Relaxed structures: Ga3Al4P7

In Ga3Al4P7, one Al atom in 8 (site 1 of 2) was replaced by Zn, In or Sn. All runs used one cell of 28 atoms, in which the atoms and the lattice relaxed.

Ga3Al4P7 (Imm2), relaxed in r2SCAN:
{"group": "Imm2", "cell": {"a": 3.868, "b": 27.062, "c": 5.465}, "sites": [["Al", "4d", 0, 0.1426, 0.0003], ["Al", "4d", 0, 0.2859, 0.0002], ["Ga", "2a", 0, 0, 0.9996], ["Ga", "4d", 0, 0.429, 0.0001], ["P", "2b", 0, 0.5, 0.7489], ["P", "4d", 0, 0.0712, 0.7495], ["P", "4d", 0, 0.2142, 0.7504], ["P", "4d", 0, 0.3575, 0.7502]]}

Ga3Al4P7 (Imm2), relaxed in PBEsol:
{"group": "Imm2", "cell": {"a": 3.861, "b": 27.012, "c": 5.454}, "sites": [["Al", "4d", 0, 0.1425, 0.0003], ["Al", "4d", 0, 0.2859, 0], ["Ga", "2a", 0, 0, 0.9999], ["Ga", "4d", 0, 0.4291, 0.0002], ["P", "2b", 0, 0.5, 0.7487], ["P", "4d", 0, 0.0711, 0.7493], ["P", "4d", 0, 0.2142, 0.7504], ["P", "4d", 0, 0.3576, 0.7504]]}

Ga3Al4P7 (Imm2), relaxed in r2SCAN+SOC:
{"group": "Imm2", "cell": {"a": 3.868, "b": 27.062, "c": 5.465}, "sites": [["Al", "4d", 0, 0.1426, 0.0003], ["Al", "4d", 0, 0.2859, 0.0002], ["Ga", "2a", 0, 0, 0.9996], ["Ga", "4d", 0, 0.429, 0.0001], ["P", "2b", 0, 0.5, 0.7489], ["P", "4d", 0, 0.0712, 0.7495], ["P", "4d", 0, 0.2142, 0.7504], ["P", "4d", 0, 0.3575, 0.7502]]}

Ga3Al4P7 (Imm2), relaxed in CAM-B3LYP:
{"group": "Imm2", "cell": {"a": 3.865, "b": 27.076, "c": 5.473}, "sites": [["Al", "4d", 0, 0.2142, 0], ["Al", "4d", 0, 0.3573, 0.9999], ["Ga", "2b", 0, 0.5, 0.0004], ["Ga", "4d", 0, 0.0712, 0.0001], ["P", "2a", 0, 0, 0.2503], ["P", "4d", 0, 0.1428, 0.2502], ["P", "4d", 0, 0.2858, 0.2498], ["P", "4d", 0, 0.4286, 0.2498]]}

Zn substituting for Al (site 1 of 2) in Ga3Al4P7 (Imm2), 1 in 8, relaxed in r2SCAN:
28
Lattice="3.8453 -0.0024 -5.4528 3.8651 0 5.4669 -1.9285 -13.5553 -2.7364" pbc="T T T"
Al 3.845 -5.81 -5.421
P 1.92 -13.547 -4.097
P 1.917 -9.682 -4.092
P 1.913 -5.809 -4.077
Ga 1.929 -11.616 -2.747
Al 1.947 -7.73 -2.72
Al 5.768 -7.734 -2.714
Al 1.943 -3.891 -2.721
Al 5.767 -3.89 -2.712
P -0.001 -11.619 -1.367
P 3.853 -11.634 -1.363
P -0.001 -7.738 -1.36
P -0.003 -3.873 -1.359
P 3.852 -7.748 -1.341
P 3.848 -3.866 -1.338
Al 0.005 -9.672 -0.002
Al 3.864 -9.677 -0.014
Zn 3.865 -5.811 0.003
Ga 0.001 -1.942 -0.008
Ga 3.86 -1.941 -0.023
P 1.936 -9.686 1.368
P 1.93 -5.807 1.381
P 1.931 -1.936 1.368
P 5.778 -1.942 1.373
Ga 1.939 -11.623 2.714
Ga 1.935 -0.003 2.711
Ga 5.79 -0.012 2.717
P 3.861 -0.005 4.101

Zn substituting for Al (site 1 of 2) in Ga3Al4P7 (Imm2), 1 in 8, relaxed in PBEsol:
28
Lattice="3.8353 -0.0027 -5.4389 3.8564 0.0001 5.4538 -1.9237 -13.5262 -2.7305" pbc="T T T"
Al 3.836 -5.796 -5.405
P 1.915 -13.52 -4.088
P 1.911 -9.663 -4.08
P 1.898 -5.796 -4.075
Ga 1.924 -11.593 -2.74
Al 1.944 -7.712 -2.715
Al 5.752 -7.717 -2.708
Al 1.94 -3.883 -2.714
Al 5.75 -3.883 -2.706
P -0.001 -11.597 -1.365
P 3.844 -11.611 -1.36
P -0.001 -7.719 -1.358
P -0.004 -3.862 -1.355
P 3.842 -7.72 -1.331
P 3.838 -3.865 -1.327
Al 0.006 -9.651 -0.004
Al 3.855 -9.656 -0.017
Zn 3.855 -5.797 0.004
Ga 0.002 -1.937 -0.007
Ga 3.85 -1.937 -0.022
P 1.932 -9.667 1.367
P 1.937 -5.794 1.37
P 1.928 -1.931 1.365
P 5.763 -1.937 1.37
Ga 1.935 -11.601 2.707
Ga 1.93 -0.004 2.706
Ga 5.776 -0.013 2.712
P 3.852 -0.006 4.091

Zn substituting for Al (site 1 of 2) in Ga3Al4P7 (Imm2), 1 in 8, relaxed in r2SCAN+SOC:
28
Lattice="3.8446 -0.0023 -5.4529 3.8644 0 5.467 -1.9282 -13.5546 -2.7363" pbc="T T T"
Al 3.844 -5.809 -5.422
P 1.92 -13.547 -4.097
P 1.917 -9.682 -4.091
P 1.913 -5.808 -4.077
Ga 1.928 -11.615 -2.746
Al 1.946 -7.73 -2.72
Al 5.767 -7.734 -2.714
Al 1.942 -3.89 -2.721
Al 5.766 -3.889 -2.713
P -0.001 -11.619 -1.368
P 3.853 -11.633 -1.362
P -0.001 -7.738 -1.361
P -0.004 -3.872 -1.359
P 3.851 -7.748 -1.34
P 3.847 -3.866 -1.338
Al 0.005 -9.672 -0.002
Al 3.863 -9.677 -0.014
Zn 3.865 -5.811 0.003
Ga 0.001 -1.942 -0.008
Ga 3.859 -1.94 -0.022
P 1.935 -9.686 1.369
P 1.93 -5.806 1.381
P 1.931 -1.935 1.368
P 5.777 -1.941 1.373
Ga 1.938 -11.623 2.714
Ga 1.934 -0.003 2.711
Ga 5.789 -0.012 2.717
P 3.86 -0.005 4.101

In substituting for Al (site 1 of 2) in Ga3Al4P7 (Imm2), 1 in 8, relaxed in r2SCAN:
28
Lattice="3.8881 0.0003 -5.49 3.888 -0.0003 5.4899 -1.944 -13.6115 -2.7441" pbc="T T T"
Al 3.889 -5.829 -5.478
P 1.942 -13.574 -4.138
P 1.938 -9.739 -4.131
P 2.04 -5.832 -4.02
Ga 1.943 -11.666 -2.75
Al 1.942 -7.818 -2.74
Al 1.94 -3.846 -2.74
P 0.002 -11.667 -1.381
P 3.886 -11.709 -1.39
P 3.888 -7.924 -1.418
P 0 -7.78 -1.363
P 0 -3.881 -1.364
P 3.888 -3.738 -1.422
Ga 0.001 -13.599 -0.005
Al 3.887 -9.799 0.001
Al 0.001 -9.734 0.001
In 3.888 -5.829 -0.004
Ga 0 -1.929 -0.001
Ga 3.888 -1.864 -0.003
P 1.949 -9.755 1.363
P 1.951 -1.915 1.359
P 5.825 -1.931 1.355
P 1.849 -5.832 1.471
Ga 1.945 -11.692 2.742
Al 1.947 -7.825 2.75
Al 1.948 -3.84 2.749
Ga 5.831 -0.012 2.737
P 3.889 -0.006 4.105

In substituting for Al (site 1 of 2) in Ga3Al4P7 (Imm2), 1 in 8, relaxed in PBEsol:
28
Lattice="3.8802 0.0003 -5.4771 3.8801 -0.0003 5.477 -1.9401 -13.5833 -2.7377" pbc="T T T"
Al 3.881 -5.815 -5.468
P 1.938 -13.546 -4.13
P 1.935 -9.722 -4.119
P 2.034 -5.819 -4.013
Ga 1.939 -11.643 -2.742
Al 1.937 -7.802 -2.734
Al 1.935 -3.837 -2.734
P 3.878 -11.688 -1.388
P 0.002 -11.646 -1.379
P 3.88 -7.905 -1.413
P 0 -7.764 -1.36
P 0 -3.868 -1.359
P 3.88 -3.73 -1.416
Ga 0.001 -13.57 -0.004
Al 3.879 -9.781 0.002
Al 0.001 -9.715 0
In 3.88 -5.816 -0.005
Ga 0 -1.923 0
Ga 3.88 -1.858 -0.002
P 1.945 -9.739 1.362
P 1.947 -1.908 1.354
P 5.813 -1.924 1.351
P 1.847 -5.82 1.466
Ga 1.941 -11.67 2.737
Al 1.944 -7.81 2.742
Al 1.945 -3.83 2.742
Ga 5.819 -0.013 2.732
P 3.882 -0.006 4.095

In substituting for Al (site 1 of 2) in Ga3Al4P7 (Imm2), 1 in 8, relaxed in r2SCAN+SOC:
28
Lattice="3.8878 0.0003 -5.4897 3.8877 -0.0003 5.4896 -1.9439 -13.6108 -2.744" pbc="T T T"
Al 3.888 -5.828 -5.478
P 1.942 -13.574 -4.138
P 1.938 -9.738 -4.13
P 2.04 -5.832 -4.02
Ga 1.943 -11.666 -2.75
Al 1.941 -7.817 -2.74
Al 1.94 -3.846 -2.74
P 0.002 -11.667 -1.381
P 3.886 -11.708 -1.39
P 3.887 -7.923 -1.418
P 0 -7.78 -1.363
P 0 -3.88 -1.364
P 3.887 -3.738 -1.421
Ga 0.001 -13.598 -0.005
Al 3.887 -9.798 0.001
Al 0 -9.733 0.001
In 3.888 -5.828 -0.004
Ga 0 -1.929 -0.001
Ga 3.887 -1.864 -0.003
P 1.949 -9.754 1.363
P 1.951 -1.915 1.359
P 5.824 -1.931 1.355
P 1.849 -5.832 1.471
Ga 1.945 -11.691 2.742
Al 1.946 -7.824 2.75
Al 1.948 -3.84 2.749
Ga 5.83 -0.012 2.737
P 3.889 -0.006 4.105

In substituting for Al (site 1 of 2) in Ga3Al4P7 (Imm2), 1 in 8, relaxed in CAM-B3LYP:
28
Lattice="3.8852 0.0002 -5.4991 3.8852 -0.0002 5.4991 -1.9426 -13.6166 -2.749" pbc="T T T"
Al 3.886 -5.834 -5.488
P 1.941 -13.583 -4.139
P 1.937 -9.736 -4.139
P 2.036 -5.835 -4.033
Ga 1.942 -11.666 -2.756
Al 1.942 -7.817 -2.745
Al 5.828 -7.823 -2.746
Al 1.941 -3.853 -2.745
Al 5.829 -3.847 -2.746
P 0.001 -11.667 -1.38
P 3.884 -11.705 -1.387
P 3.885 -7.919 -1.42
P 0 -7.783 -1.367
P 0 -3.888 -1.369
P 3.885 -3.754 -1.423
Ga 0.001 -13.605 -0.006
Al 3.885 -9.793 -0.001
Al 0 -9.733 -0.001
In 3.885 -5.834 -0.001
Ga 0 -1.936 -0.002
Ga 3.885 -1.876 -0.004
P 1.948 -9.749 1.363
P 1.949 -1.923 1.365
P 5.821 -1.936 1.362
P 1.85 -5.835 1.468
Ga 1.944 -11.689 2.745
Ga 5.827 -0.01 2.741
P 3.886 -0.004 4.116

Sn substituting for Al (site 1 of 2) in Ga3Al4P7 (Imm2), 1 in 8, relaxed in r2SCAN:
28
Lattice="3.9063 0.0091 -5.483 3.9039 -0.0078 5.4813 -1.9542 -13.6025 -2.7197" pbc="T T T"
P 1.952 -13.567 -4.115
P 1.959 -9.733 -4.106
P 2.139 -5.833 -3.994
Ga 1.954 -11.66 -2.723
Ga 5.853 -11.687 -2.723
Al 1.965 -7.822 -2.72
Al 5.843 -7.83 -2.72
Al 1.958 -3.829 -2.742
P 0 -11.663 -1.369
P 3.902 -11.692 -1.364
P 3.903 -7.913 -1.375
P -0.001 -7.787 -1.379
P 0 -3.878 -1.39
P 3.906 -3.715 -1.43
Ga -0.002 -13.592 0.013
Al 3.903 -9.8 0.05
Al -0.001 -9.733 0.01
Al -0.002 -5.833 -0.042
Ga -0.001 -1.93 -0.011
Ga 3.906 -1.847 0.011
Sn 3.903 -5.799 0.075
P 5.858 -1.93 1.349
P 1.943 -9.76 1.379
P 1.952 -1.918 1.35
P 1.763 -5.844 1.491
Al 1.947 -3.833 2.739
Ga 5.858 -0.01 2.735
P 3.904 -0.014 4.09

Sn substituting for Al (site 1 of 2) in Ga3Al4P7 (Imm2), 1 in 8, relaxed in PBEsol:
28
Lattice="3.8986 0.0084 -5.4699 3.8952 -0.0069 5.4674 -1.9503 -13.5729 -2.7149" pbc="T T T"
P 1.948 -13.538 -4.107
P 1.957 -9.717 -4.096
P 2.143 -5.819 -3.987
Ga 5.84 -11.664 -2.717
Ga 1.95 -11.637 -2.717
Al 1.963 -7.806 -2.716
Al 5.828 -7.814 -2.717
Al 1.956 -3.819 -2.735
Al 5.839 -3.814 -2.738
Ga 1.951 -0.002 -2.737
P 3.894 -11.669 -1.364
P -0.001 -11.64 -1.37
P 3.895 -7.892 -1.368
P -0.001 -7.773 -1.383
P 0.001 -3.861 -1.39
P 3.898 -3.709 -1.418
Al -0.002 -5.818 -0.061
Ga -0.004 -13.561 0.013
Al -0.002 -9.712 0.006
Ga -0.001 -1.922 -0.012
Ga 3.897 -1.841 0.016
Al 3.894 -9.782 0.051
Sn 3.894 -5.788 0.083
P 1.946 -1.909 1.346
P 5.848 -1.921 1.345
P 1.937 -9.743 1.375
P 1.75 -5.829 1.486
P 3.896 -0.013 4.078

Sn substituting for Al (site 1 of 2) in Ga3Al4P7 (Imm2), 1 in 8, relaxed in r2SCAN+SOC:
28
Lattice="3.9058 0.0091 -5.4827 3.9035 -0.008 5.481 -1.9537 -13.6022 -2.7193" pbc="T T T"
P 1.952 -13.566 -4.115
P 1.959 -9.733 -4.105
P 2.138 -5.833 -3.994
Ga 1.954 -11.66 -2.723
Ga 5.852 -11.687 -2.722
Al 1.964 -7.821 -2.719
Al 5.843 -7.83 -2.72
Al 1.957 -3.828 -2.742
P 0 -11.663 -1.368
P 3.902 -11.692 -1.363
P 3.903 -7.913 -1.374
P 0 -7.787 -1.378
P 0 -3.878 -1.389
P 3.905 -3.714 -1.431
Ga -0.002 -13.592 0.013
Al -0.001 -9.733 0.01
Al -0.001 -5.833 -0.041
Ga -0.001 -1.93 -0.011
Ga 3.905 -1.846 0.011
Al 3.902 -9.8 0.05
Sn 3.903 -5.799 0.074
P 5.857 -1.93 1.349
P 1.943 -9.76 1.38
P 1.952 -1.918 1.35
P 1.764 -5.844 1.491
Al 1.947 -3.833 2.739
Ga 5.857 -0.01 2.735
P 3.904 -0.015 4.09
